Relaxed structures: BaPt4Ge12

In BaPt4Ge12, one Pt atom in 8 was replaced by Al or Cu. All runs used one cell of 34 atoms, in which the atoms and the lattice relaxed.

BaPt4Ge12 (Im-3), relaxed in HSE12:
{"group": "Im-3", "cell": {"a": 8.694}, "sites": [["Ba", "2a", 0, 0, 0], ["Ge", "24g", 0, 0.3569, 0.1539], ["Pt", "8c", 0.25, 0.25, 0.25]]}

Al substituting for Pt in BaPt4Ge12 (Im-3), 1 in 8, relaxed in r2SCAN:
{"group": "R-3", "cell": {"a": 12.32, "c": 15.25}, "sites": [["Al", "3a", 0, 0, 0], ["Ba", "6c", 0, 0, 0.2485], ["Ge", "18f", 0.0178, 0.1868, 0.5806], ["Ge", "18f", 0.0229, 0.1983, 0.0834], ["Ge", "18f", 0.0408, 0.599, 0.8502], ["Ge", "18f", 0.0474, 0.5986, 0.3499], ["Pt", "3b", 0, 0, 0.5], ["Pt", "9d", 0, 0.5, 0.5], ["Pt", "9e", 0, 0.5, 0]]}

Al substituting for Pt in BaPt4Ge12 (Im-3), 1 in 8, relaxed in PBEsol:
{"group": "R-3", "cell": {"a": 12.247, "c": 15.193}, "sites": [["Al", "3a", 0, 0, 0], ["Ba", "6c", 0, 0, 0.2484], ["Ge", "18f", 0.0174, 0.1862, 0.5809], ["Ge", "18f", 0.0228, 0.1977, 0.0836], ["Ge", "18f", 0.041, 0.5992, 0.8508], ["Ge", "18f", 0.0476, 0.5989, 0.3506], ["Pt", "3b", 0, 0, 0.5], ["Pt", "9d", 0, 0.5, 0.5], ["Pt", "9e", 0, 0.5, 0]]}

Al substituting for Pt in BaPt4Ge12 (Im-3), 1 in 8, relaxed in HSE12:
{"group": "R-3", "cell": {"a": 12.266, "c": 15.259}, "sites": [["Al", "3a", 0, 0, 0], ["Ba", "6c", 0, 0, 0.2482], ["Ge", "18f", 0.0171, 0.1868, 0.5802], ["Ge", "18f", 0.0235, 0.1997, 0.0835], ["Ge", "18f", 0.0391, 0.5997, 0.8516], ["Ge", "18f", 0.0466, 0.5996, 0.3512], ["Pt", "3b", 0, 0, 0.5], ["Pt", "9d", 0, 0.5, 0.5], ["Pt", "9e", 0, 0.5, 0]]}

Al substituting for Pt in BaPt4Ge12 (Im-3), 1 in 8, relaxed in HSE06:
{"group": "R-3", "cell": {"a": 12.29, "c": 15.266}, "sites": [["Al", "3a", 0, 0, 0], ["Ba", "6c", 0, 0, 0.2483], ["Ge", "18f", 0.017, 0.1866, 0.5803], ["Ge", "18f", 0.0232, 0.1991, 0.0835], ["Ge", "18f", 0.0396, 0.5996, 0.8514], ["Ge", "18f", 0.0469, 0.5994, 0.351], ["Pt", "3b", 0, 0, 0.5], ["Pt", "9d", 0, 0.5, 0.5], ["Pt", "9e", 0, 0.5, 0]]}

Cu substituting for Pt in BaPt4Ge12 (Im-3), 1 in 8, relaxed in r2SCAN:
{"group": "R-3", "cell": {"a": 12.266, "c": 15.166}, "sites": [["Ba", "6c", 0, 0, 0.2504], ["Cu", "3a", 0, 0, 0], ["Ge", "18f", 0.0172, 0.1849, 0.0785], ["Ge", "18f", 0.0188, 0.1878, 0.5804], ["Ge", "18f", 0.0441, 0.5974, 0.349], ["Ge", "18f", 0.0443, 0.5981, 0.8489], ["Pt", "3b", 0, 0, 0.5], ["Pt", "9d", 0, 0.5, 0.5], ["Pt", "9e", 0, 0.5, 0]]}

Cu substituting for Pt in BaPt4Ge12 (Im-3), 1 in 8, relaxed in PBEsol:
{"group": "R-3", "cell": {"a": 12.196, "c": 15.091}, "sites": [["Ba", "6c", 0, 0, 0.2508], ["Cu", "3a", 0, 0, 0], ["Ge", "18f", 0.0164, 0.1832, 0.0787], ["Ge", "18f", 0.0185, 0.1873, 0.5807], ["Ge", "18f", 0.0441, 0.5976, 0.3493], ["Ge", "18f", 0.0451, 0.5983, 0.8492], ["Pt", "3b", 0, 0, 0.5], ["Pt", "9d", 0, 0.5, 0.5], ["Pt", "9e", 0, 0.5, 0]]}

Cu substituting for Pt in BaPt4Ge12 (Im-3), 1 in 8, relaxed in HSE12:
{"group": "R-3", "cell": {"a": 12.179, "c": 15.274}, "sites": [["Ba", "6c", 0, 0, 0.2499], ["Cu", "3a", 0, 0, 0], ["Ge", "18f", 0.0183, 0.1878, 0.0791], ["Ge", "18f", 0.0189, 0.188, 0.5808], ["Ge", "18f", 0.0409, 0.5987, 0.8516], ["Ge", "18f", 0.0434, 0.5979, 0.3511], ["Pt", "3b", 0, 0, 0.5], ["Pt", "9d", 0, 0.5, 0.5], ["Pt", "9e", 0, 0.5, 0]]}

Cu substituting for Pt in BaPt4Ge12 (Im-3), 1 in 8, relaxed in HSE06:
{"group": "R-3", "cell": {"a": 12.214, "c": 15.256}, "sites": [["Ba", "6c", 0, 0, 0.25], ["Cu", "3a", 0, 0, 0], ["Ge", "18f", 0.0178, 0.1869, 0.079], ["Ge", "18f", 0.0186, 0.1877, 0.5807], ["Ge", "18f", 0.0419, 0.5986, 0.8509], ["Ge", "18f", 0.0437, 0.5978, 0.3506], ["Pt", "3b", 0, 0, 0.5], ["Pt", "9d", 0, 0.5, 0.5], ["Pt", "9e", 0, 0.5, 0]]}
